Relaxed structures: VRu

In VRu, one V atom in 16 was replaced by Cu, Sn or Sb. All runs used one cell of 32 atoms, in which the atoms and the lattice relaxed.

VRu (Pm-3m), relaxed in SG4 (VASP):
{"group": "Pm-3m", "cell": {"a": 2.973}, "sites": [["Ru", "1b", 0.5, 0.5, 0.5], ["V", "1a", 0, 0, 0]]}

Sn substituting for V in VRu (Pm-3m), 1 in 16, relaxed in SG4 (VASP):
{"group": "Fm-3m", "cell": {"a": 11.951}, "sites": [["Ru", "32f", 0.1232, 0.1232, 0.3768], ["Ru", "32f", 0.1286, 0.1286, 0.1286], ["Sn", "4a", 0, 0, 0], ["V", "4b", 0, 0, 0.5], ["V", "8c", 0.25, 0.25, 0.25], ["V", "24d", 0, 0.25, 0.25], ["V", "24e", 0, 0, 0.2511]]}

Sb substituting for V in VRu (Pm-3m), 1 in 16, spin-polarized, relaxed in r2SCAN (our DFT code):
{"group": "Fm-3m", "cell": {"a": 12.045}, "sites": [["Ru", "32f", 0.1264, 0.1264, 0.3736], ["Ru", "32f", 0.1275, 0.1275, 0.1275], ["Sb", "4a", 0, 0, 0], ["V", "4b", 0, 0, 0.5], ["V", "8c", 0.25, 0.25, 0.25], ["V", "24d", 0, 0.25, 0.25], ["V", "24e", 0, 0, 0.2561]]}
